Relaxed structures: SnSi2Ge3

Films of SnSi2Ge3 with (100) faces were cut to different thicknesses. Hydrogen caps every broken bond. Indices refer to the conventional cell of the ordered crystal (I-4m2). On the cubic axes of the simpler crystal in which Si and Sn aren't told apart, (100) is of the type {110}. The in-plane lattice was held at the bulk's, and all atoms relaxed.

The (100) surface of SnSi2Ge3 (I-4m2), 4.1 Å film, hydrogen-capped, relaxed in PBE (GPAW):
24
Lattice="4.0997 0 0 0 17.4407 0 0 0 17.7837" pbc="T T F"
H 2.05 9.704 6.379
H 0 6.288 6.534
H 0 0.675 6.597
H 2.05 3.789 6.605
H 0 12.202 6.756
H 2.05 15.314 6.817
Si 2.05 2.927 7.839
Ge 0 7.154 7.836
Sn 2.05 8.741 7.818
Ge 0 1.607 7.857
Ge 0 13.109 8.032
Si 2.05 14.431 8.036
Si 0 5.711 9.748
Ge 2.05 4.389 9.751
Ge 2.05 10.327 9.927
Si 0 11.648 9.945
Ge 2.05 15.874 9.948
Sn 0 0.021 9.965
H 2.05 3.481 11.028
H 0 6.594 10.967
H 2.05 9.395 11.186
H 0 12.509 11.179
H 2.05 15.009 11.25
H 0 0.984 11.404

The (100) surface of SnSi2Ge3 (I-4m2), 6.1 Å film, hydrogen-capped, relaxed in PBE (GPAW):
30
Lattice="4.0997 0 0 0 17.4407 0 0 0 19.8334" pbc="T T F"
H 2.05 9.563 6.34
H 0 0.814 6.508
H 2.05 3.922 6.74
H 0 6.176 6.685
H 0 12.187 6.694
H 2.05 15.325 6.74
Ge 0 1.656 7.83
Sn 2.05 8.689 7.838
Si 2.05 2.979 7.915
Ge 0 7.096 7.953
Ge 0 13.111 7.961
Si 2.05 14.44 7.959
Sn 0 0.021 9.917
Ge 2.05 4.34 9.917
Si 0 5.704 9.917
Ge 2.05 10.337 9.917
Si 0 11.689 9.917
Ge 2.05 15.84 9.917
Si 2.05 2.979 11.918
Ge 0 7.096 11.88
Ge 0 13.111 11.872
Si 2.05 14.44 11.874
Ge 0 1.656 12.003
Sn 2.05 8.689 11.996
H 2.05 3.922 13.093
H 0 6.176 13.148
H 0 12.187 13.139
H 2.05 15.325 13.093
H 0 0.814 13.326
H 2.05 9.563 13.494

The (100) surface of SnSi2Ge3 (I-4m2), 8.2 Å film, hydrogen-capped, relaxed in PBE (GPAW):
36
Lattice="4.0997 0 0 0 17.4407 0 0 0 21.8832" pbc="T T F"
H 2.05 9.453 6.27
H 0 0.91 6.48
H 0 12.202 6.674
H 2.05 15.343 6.742
H 2.05 3.997 6.816
H 0 6.082 6.753
Ge 0 1.706 7.831
Sn 2.05 8.636 7.8
Ge 0 13.121 7.946
Si 2.05 3.026 7.967
Ge 0 7.049 7.986
Si 2.05 14.447 7.953
Ge 2.05 10.32 9.848
Sn 0 0.031 9.887
Si 0 11.675 9.885
Ge 2.05 15.842 9.918
Ge 2.05 4.346 10.004
Si 0 5.718 9.997
Ge 0 13.066 11.879
Si 2.05 14.438 11.886
Ge 0 1.6 12.035
Si 2.05 2.954 11.998
Ge 0 7.122 11.965
Sn 2.05 8.751 11.996
Ge 2.05 4.401 13.937
Si 0 5.726 13.93
Si 0 11.746 13.916
Ge 2.05 15.77 13.898
Ge 2.05 10.427 14.052
Sn 0 17.356 14.083
H 0 6.623 15.142
H 0 12.718 15.068
H 2.05 14.802 15.131
H 2.05 3.482 15.209
H 2.05 9.63 15.403
H 0 0.733 15.613
